Relaxed structures: NaAu2

In NaAu2, one Na atom in 8 was replaced by Cd or Hf. All runs used one cell of 24 atoms, in which the atoms and the lattice relaxed.

Cd substituting for Na in NaAu2 (Fd-3m), 1 in 8, relaxed in PBE:
{"group": "P-43m", "cell": {"a": 7.925}, "sites": [["Au", "4e", 0.3749, 0.3749, 0.6251], ["Au", "12i", 0.1246, 0.1246, 0.6257], ["Cd", "1a", 0, 0, 0], ["Na", "3c", 0, 0.5, 0.5], ["Na", "4e", 0.2493, 0.2493, 0.2493]]}

Hf substituting for Na in NaAu2 (Fd-3m), 1 in 8, relaxed in PBE:
{"group": "P-43m", "cell": {"a": 7.909}, "sites": [["Au", "4e", 0.3739, 0.3739, 0.6261], ["Au", "12i", 0.1206, 0.1206, 0.6324], ["Hf", "1a", 0, 0, 0], ["Na", "3c", 0, 0.5, 0.5], ["Na", "4e", 0.2565, 0.2565, 0.2565]]}
